Crystal record: TbNi4Ga (P6/mmm)

The starting structure is Materials Project mp-1208350.

Method
VASP relaxed the atoms and the lattice in PBE, with PBE PAW potentials (Ni_pv, Ga_d, Tb_3), a 520 eV cutoff, Gaussian smearing of 0.1 eV and 4×4×7 k-points along the computed cell's own vectors. The spins are collinear and spin–orbit coupling is left out, so no moment has an orbital part. An atom's moment is the part within a sphere round it, so the atoms' moments needn't add up to the cell's.

Computing times, on virtual CPUs of a shared Intel Xeon server
Method | k-points | Work | Runs | Total CPU time
PBE (VASP) | 4×4×7 | 1 cell of 18 atoms, relaxed | 4 | 3.1 h
A total includes any relaxation, mostly from another method's geometry, and further runs for band edges, spin states, other properties or references, whose cells and meshes can differ.

The 4f electrons of Tb are frozen in the core, as in Tb³⁺, so no computed moment includes theirs. By Hund's rules the free ion has 9 μB, from spin and orbit together, and a crystal's field can lower that. The PBE formation energy is against the pure elements, each relaxed by the same method, and has no fitted corrections. In a test on known compounds, such values lay typically 0.05 eV per atom from measured enthalpies, and over 0.18 in one case of ten. It doesn't show whether the crystal is stable against other compounds.

Results
Net spin moment of the 18-atom cell, without the 4f electrons of Tb: PBE gives 0.00 μB
Formation energy: PBE gives −0.448 eV/atom
Volume: PBE gives 14.26 Å³ per atom

In PBE the state given has no atom with a moment of 0.1 μB or more, and no gap or one of under 0.1 eV. Its spins started with sizes of 1.5 μB on Ni. The crystal was first relaxed from a start with parallel spins, and two other patterns of signs were then tried at that geometry. Both ended with much the same moments as the first. An order that wasn't tried may lie lower. The relaxation kept the symmetry of the atoms and their starting spins. Any distortions of under 0.02 Å were then averaged out.

Structure
The crystal is hexagonal, P6/mmm (No. 191), with a = 8.595 Å, c = 4.012 Å. These and the sites are of the conventional cell, and the computed one has 18 atoms.

Element | Site | Position | Spin moment in PBE, without the 4f electrons of Tb (μB)
Ni | 6l | 0.1807, 0.3614, 0 | 0.00
Ni | 6k | 0, 0.3053, 1/2 | 0.00
Ga | 3f | 0, 1/2, 0 | 0.00
Tb | 1a | 0, 0, 0 | 0.00
Tb | 2d | 1/3, 2/3, 1/2 | 0.00